Ag2La2ON3 (Pm)

This crystal was modelled from GdLaO2 (R-3m) by replacing 75% of the O by N in an ordered pattern, then replacing Gd by Ag.

Method
Structure relaxed by PBEsol in a DFT program. Relaxed separately: the hybrid HSE06, the machine-learned potential SevenNet-l3i5 and r2SCAN.

Computing times, on virtual CPUs of a shared AMD EPYC server
Method | k-points | One run
PBEsol | 10×6×6 | 59 s on 1 CPU
r2SCAN | 10×6×6 | 79 s on 1 CPU
HSE06 | 8×5×5 | 86 s on 4 CPUs
SevenNet-l3i5 | n/a | under 1 s on 1 CPU
One run is the wall time to compute the 8-atom cell from scratch, at fixed geometry with those k-points, plus any analysis of its bands, orbitals and charges, which differs between methods.

The cell's proportions changed by 41% as it relaxed. HSE06 tends to make a metal's bands too wide and its moments too large, so a GGA is often nearer to measurement. The density of states is a broadened average over interpolated bands, and can be 20% or more from the value at the Fermi level itself.

Structure
Monoclinic, Pm (No. 6), with a = 5.722 Å, b = 3.422 Å, c = 6.225 Å, β = 108.5°
N 1a (0.468, 0, 0.163), 1b (0.961, 1/2, 0.751), 1a (0.505, 0, 0.749)
O 1b (0.072, 1/2, 0.316)
La 1a (0.950, 0, 0.034), 1b (0.537, 1/2, 0.467)
Ag 1b (0.450, 1/2, 0.946), 1a (0.057, 0, 0.574)

Properties
Property | PBEsol | HSE06 | SevenNet-l3i5 | r2SCAN
Formation energy (eV/atom) | −0.596 | −0.398 | −0.549 | −0.638
Volume per atom (Å³) | 14.45 | 15.33 | 15.54 | 15.11
Bulk modulus (GPa) | 108 | 88 | 81 | 92
Density of states at E_F (states/eV per atom) | 0.51 | 0.12 | n/a | 0.42
Shear modulus (GPa) | 52 | 45 | 22 | 48
Debye temperature from elasticity (K) | 350 | 330 | 234 | 337
Highest phonon at Γ (cm⁻¹) | 510 | 547 | 474 | 520

It has no band gap in PBEsol, and the states at the Fermi level are mainly N p and Ag d. It has none in HSE06 either.

Stability
At 0 K, PBEsol finds no imaginary vibration at the zone centre.